BaRa2PbF8 (P4/mmm)

This crystal was modelled from RaF2 (Fm-3m) by replacing 25% of the Ra by Ba in an ordered pattern, then replacing 33.3% of the Ra by Pb in an ordered pattern.

Structure relaxed by HSE06 in our DFT code. Relaxed separately: r2SCAN (our DFT code) and the hybrid PBE0-1/3+SOC (our DFT code).

Computing times, on virtual CPUs of a shared AMD EPYC server
Method | k-points | One run
HSE06 (our DFT code) | 4×4×4 | 2 min on 4 CPUs
r2SCAN (our DFT code) | 4×4×4 | 61 s on 1 CPU
SCAN (VASP) | 4×4×4 | not given
TASK (VASP) | 4×4×4 | not given
PBE0-1/3+SOC (our DFT code) | 3×3×3 | 4.3 min on 16 CPUs
HSE06+BSE (VASP) | 3×3×3 | not given
One run is the wall time to compute the 12-atom cell from scratch, at fixed geometry with those k-points, plus any analysis of its bands, orbitals and charges, which differs between methods. Semilocal runs correct the energies, forces and stresses of PBE0-1/3+SOC (our DFT code) for a coarse k-mesh, and a single run's time leaves them out. The time of a method with +BSE in its name includes its semilocal bands and screening, but not the run whose gap it borrows.

The PBE0-1/3+SOC k-mesh misses a band edge, which was reached by a step of 0.20 eV along the r2SCAN bands. PBE0-1/3 is a global hybrid on PBE, with a third of exact exchange in place of PBE0's quarter. PBE0-1/3 typically makes a semiconductor's gap 1.1 eV too wide.

Property | Method and value
Band gap (eV) | HSE06 gives 6.63, r2SCAN gives 5.60, PBE0-1/3+SOC gives 7.58
Formation energy (eV/atom) | HSE06 gives −3.556, r2SCAN gives −3.709
Volume per atom (Å³) | HSE06 gives 20.23, r2SCAN gives 20.07, PBE0-1/3+SOC gives 20.03
Bulk modulus (GPa) | PBE0-1/3+SOC gives 60
Harmonic-mean electron mass (m_e) | r2SCAN gives 0.986

In HSE06 the gap is indirect. TASK in the program VASP disagrees on the harmonic-mean electron mass, giving 1.465 m_e. Excitons were added by the Bethe-Salpeter equation (HSE06+BSE, in VASP), on PBEsol bands moved rigidly to the gap of HSE06. In tests, such excitons' binding energies lay up to 35% above those of published calculations. The ions are held still. In a polar crystal their screening weakens the real binding, at times severalfold if it is well under 1 eV. The equation's k-mesh and limited bands can put its refractive index 5% off, or 10% near the absorption edge. HSE06's gap is often 1 to 3 eV too narrow in a wide-gap crystal, and about 1 eV in a thin film, which puts the excitons too low by as much, and an index up to 15% too high. In HSE06+BSE, the lowest direct exciton's binding energy is 1.47 eV, the lowest bright exciton's energy is 5.49 eV and the mean refractive index at 589 nm is 1.73. The binding energy counts from the smallest direct gap, and that exciton is bright.

At 0 K, HSE06 finds no imaginary vibration at the zone centre. Its HSE06 energy of mixing from BaRa3F8 and BaPb3F8 in the Pm-3m structure is +9 meV/atom.

The crystal is tetragonal (P4/mmm). Its primitive cell in extended XYZ format, in Å:
12
Lattice="0 6.2568 0 0 0 6.2294 6.2294 0 0" pbc="T T T"
F 1.585 1.494 1.585
F 4.644 1.494 4.644
F 4.644 4.763 1.585
F 1.585 4.763 4.644
F 4.644 4.763 4.644
F 1.585 4.763 1.585
F 1.585 1.494 4.644
F 4.644 1.494 1.585
Ba 0 0 0
Pb 3.115 0 3.115
Ra 3.115 3.128 0
Ra 0 3.128 3.115